Fe2CoGe (P4/mmm)

Fe2CoGe was built from FeSi (Pm-3m) by replacing 50% of the Si by Ge in an ordered pattern, then replacing Si by Co.

VASP relaxed the cell in PBEsol, with PBE PAW potentials (Fe, Co, Ge_d), a 500 eV cutoff, Gaussian smearing of 0.1 eV. That geometry also served for r2SCAN+SOC (VASP). A copy was also relaxed with the hybrid HSE06 (our DFT code).

Computing times, on virtual CPUs of a shared AMD EPYC server
Method | k-points | One run
PBEsol (VASP) | 9×9×12 | not given
r2SCAN (our DFT code) | 9×9×12 | 34 s on 1 CPU
r2SCAN+SOC (VASP) | 9×9×12 | not given
HSE06 (our DFT code) | 7×7×10 | 47 s on 6 CPUs
RPA@PBEsol (VASP) | n/a | not given
One run is the wall time to compute the 4-atom cell from scratch, at fixed geometry with those k-points, plus any analysis of its bands, orbitals and charges, which differs between methods. The RPA's time for a cell covers about twenty starts of its program, on the primitive cell and several k-meshes, which count as one run.

The cell's proportions changed by 52% as it relaxed. HSE06 tends to make a metal's bands too wide and its moments too large, so a GGA is often nearer to measurement. The density of states is a broadened average over interpolated bands, and can be 20% or more from the value at the Fermi level itself. Bulk Fe2CoGe was computed with parallel spins. At its relaxed geometry under PBEsol, the lower of two antiparallel starts ends about 25 meV per magnetic atom higher, and no other order was tried.

The crystal is tetragonal (P4/mmm). Its primitive cell in extended XYZ format, in Å:
4
Lattice="0 -2.4589 -2.4589 0 -2.4589 2.4589 -3.7433 0 0" pbc="T T T"
Ge -1.872 -1.229 -1.229
Co -1.872 -1.229 1.229
Fe 0 0 0
Fe 0 -2.459 0

Property | Method and value
Formation energy (eV/atom) | PBEsol gives −0.139
Spin moment per atom (μB) | PBEsol gives 1.27, HSE06 gives 1.98, r2SCAN+SOC gives 1.62
Volume per atom (Å³) | PBEsol gives 11.32
Density of states at E_F (states/eV per atom) | PBEsol gives 0.87, HSE06 gives 0.27, r2SCAN+SOC gives 0.79
Highest phonon at Γ (cm⁻¹) | PBEsol gives 292

It has no band gap in PBEsol, and the states at the Fermi level are mainly Fe d and Co d. It has none in HSE06 either.

A sample of this composition has been made, with a cell that fits F-43m (Gasi et al., 2013).

At 0 K, PBEsol finds no imaginary vibration at the zone centre, though PBEsol in our DFT code finds almost no stiffness against one strain. The RPA's numerical error is about 5 meV per atom in a crystal with a clear gap and 15 in one without (40 in a magnetic metal), or at times three times that, so it doesn't resolve smaller differences. Its formation energies count from magnetic elements whose own energies can be 0.1 to 0.2 eV per atom off. In RPA@PBEsol (VASP), at the PBEsol geometry and so with some strain energy, this crystal's formation energy from the elements is −0.091 eV/atom.